Relaxed structures: Fe3Ni2

Films of Fe3Ni2 with (110) faces were cut to different thicknesses. Each has the bulk's composition, and bare surfaces. Indices refer to the conventional cell of the ordered crystal (C2/m). On the cubic axes of the simpler crystal in which Fe and Ni aren't told apart, (110) is of the type {321}. The in-plane lattice was held at the bulk's, and all atoms relaxed.

The (110) surface of Fe3Ni2 (C2/m), 3.8 Å film, spin-polarized, relaxed in PBEsol (VASP):
5
Lattice="2.4206 0.0019 0 -0.9627 5.9947 0 0 0 15.9944" pbc="T T F"
Fe 2.092 0.502 6.763
Ni 0.888 2.577 7.147
Fe 0.247 4.672 7.997
Ni 0.568 0.772 8.847
Fe 1.785 2.849 9.232

The (110) surface of Fe3Ni2 (C2/m), 11.3 Å film, spin-polarized, relaxed in PBEsol (VASP):
15
Lattice="2.4206 0.0019 0 -0.9627 5.9947 0 0 0 23.5052" pbc="T T F"
Fe 1.431 0.703 6.954
Ni 0.287 2.746 7.407
Fe 1.57 4.77 7.843
Ni 0.197 0.917 9.052
Fe 1.468 2.974 9.516
Fe 0.397 5.095 10.128
Ni 1.362 1.269 11.213
Fe 0.246 3.349 11.753
Ni -0.871 5.429 12.292
Fe 0.095 1.603 13.378
Fe 1.443 3.725 13.989
Ni 0.294 5.78 14.454
Fe 1.342 1.93 15.662
Ni 0.204 3.951 16.098
Fe 0.023 0 16.551
